Relaxed structures: HfNi

Films of HfNi with (001) faces were cut to different thicknesses. Each has the bulk's composition, and bare surfaces. The in-plane lattice was held at the bulk's, and all atoms relaxed.

HfNi (Cmcm), relaxed in PBE (VASP):
{"group": "Cmcm", "cell": {"a": 3.259, "b": 9.82, "c": 4.068}, "sites": [["Hf", "4c", 0, 0.1399, 0.75], ["Ni", "4c", 0, 0.4161, 0.75]]}

The (001) surface of HfNi (Cmcm), 4.1 Å film, relaxed in PBE (VASP):
4
Lattice="5.1732 0 0 -1.0263 3.0927 0 0 0 15.0341" pbc="T T F"
Ni 3.813 1.265 6.537
Hf 1.267 0.42 6.662
Hf 2.88 2.672 8.372
Ni 0.334 1.828 8.498

The (001) surface of HfNi (Cmcm), 6.1 Å film, relaxed in PBE (VASP):
6
Lattice="5.1732 0 0 -1.0263 3.0927 0 0 0 17.0681" pbc="T T F"
Hf 1.274 0.423 6.622
Ni 3.893 1.292 6.578
Ni 0.309 1.819 8.534
Hf 2.833 2.657 8.534
Hf 1.274 0.423 10.446
Ni 3.893 1.292 10.49

The (001) surface of HfNi (Cmcm), 8.1 Å film, relaxed in PBE (VASP):
8
Lattice="5.1732 0 0 -1.0263 3.0927 0 0 0 19.1022" pbc="T T F"
Hf 1.241 0.412 6.622
Ni 3.852 1.278 6.555
Ni 0.261 1.803 8.533
Hf 2.822 2.653 8.493
Hf 1.325 0.44 10.61
Ni 3.886 1.289 10.569
Ni 0.295 1.814 12.547
Hf 2.906 2.681 12.48

The (001) surface of HfNi (Cmcm), 10.2 Å film, relaxed in PBE (VASP):
10
Lattice="5.1732 0 0 -1.0263 3.0927 0 0 0 21.1363" pbc="T T F"
Hf 1.261 0.419 6.623
Ni 3.873 1.285 6.556
Ni 0.295 1.815 8.525
Hf 2.84 2.659 8.496
Hf 1.319 0.438 10.568
Ni 3.912 1.298 10.568
Ni 0.295 1.815 12.611
Hf 2.84 2.659 12.641
Hf 1.261 0.419 14.513
Ni 3.873 1.285 14.58
